Relaxed structures: SnPt3S8

In a sheet of SnPt3S8, every Pt atom was replaced by Ti, Zr, Nb or Hf. Each began in the structure of SnPt3S8, and the atoms and the in-plane lattice relaxed within its symmetry.

A sheet of SnPt3S8, relaxed in PBEsol (GPAW):
12
Lattice="7.1208 0 0 -3.5604 6.1668 0 0 0 15.5886" pbc="T T F"
S 5.341 0.893 6.487
S 0.117 4.179 6.487
S 3.444 4.179 6.487
S 1.78 1.028 6.585
Pt 0 0 7.794
Pt 3.56 0 7.794
Sn -1.78 3.083 7.794
Pt 1.78 3.083 7.794
S 1.78 5.139 9.004
S 0.117 1.988 9.101
S 3.444 1.988 9.101
S -1.78 5.274 9.101

A sheet of Nb3SnS8, unstable to distortion according to a learned potential, relaxed in PBEsol (GPAW):
12
Lattice="7.0338 0 0 -3.5169 6.0914 0 0 0 15.697" pbc="T T F"
S 5.275 0.915 6.4
S 1.758 1.015 6.394
S 0.087 4.111 6.4
S 3.43 4.111 6.4
Nb 0 0 7.849
Nb 3.517 0 7.849
Sn -1.758 3.046 7.849
Nb 1.758 3.046 7.849
S 0.087 1.98 9.297
S 3.43 1.98 9.297
S 1.758 5.076 9.303
S -1.758 5.176 9.297

A sheet of Hf3SnS8, held on the lattice of SnPt3S8, relaxed in PBEsol (GPAW):
12
Lattice="7.1207 0 0 -3.5603 6.1667 0 0 0 15.5886" pbc="T T F"
S 1.78 1.028 6.329
S 5.341 1.006 6.303
S 0.019 4.122 6.303
S 3.542 4.122 6.303
Hf 0 0 7.794
Hf 3.56 0 7.794
Sn -1.78 3.083 7.794
Hf 1.78 3.083 7.794
S 0.019 2.045 9.286
S 3.542 2.045 9.286
S 1.78 5.139 9.26
S -1.78 5.161 9.286
